AlTaNbMo3 (Cmm2)

This crystal was built from TiTaNbMo3 (Cmm2; itself made from TiMo by substitution) by replacing Ti by Al.

How was it computed?
Structure relaxed by LDA in the program VASP. Relaxed separately: the machine-learned potential PET-OMat-S.

Computing times, on virtual CPUs of a shared server
Method | k-points | One run
LDA (VASP) | 15×15×3 | 2.8 min on 1 CPU
PET-OMat-S | n/a | under 1 s on 1 CPU
One run is the wall time to compute the 6-atom cell from scratch, at fixed geometry with those k-points, plus any analysis of its bands, orbitals and charges, which differs between methods.

The density of states is a broadened average over interpolated bands, and can be 20% or more from the value at the Fermi level itself.

What does the calculation predict?
Formation energy (eV/atom): LDA gives −0.112, PET-OMat-S gives −0.093
Volume per atom (Å³): LDA gives 15.65, PET-OMat-S gives 16.46
Bulk modulus (GPa): PET-OMat-S gives 196
Density of states at E_F (states/eV per atom): LDA gives 0.50

It has no band gap in LDA, and the states at the Fermi level are mainly Mo d.

What is known of its stability?
At 0 K, PET-OMat-S finds no imaginary vibration in a supercell of 24 atoms.

Where are the atoms?
{"space_group": "Cmm2 (No. 35)", "abc_angstrom": [3.209, 4.461, 13.117], "angles": [90, 90, 90], "sites": [["Al", "2b", 0, 0.5, 0.1669], ["Nb", "2b", 0, 0.5, 0.8369], ["Mo", "2a", 0, 0, 0.0075], ["Mo", "2a", 0, 0, 0.3261], ["Mo", "2a", 0, 0, 0.6664], ["Ta", "2b", 0, 0.5, 0.4963]]}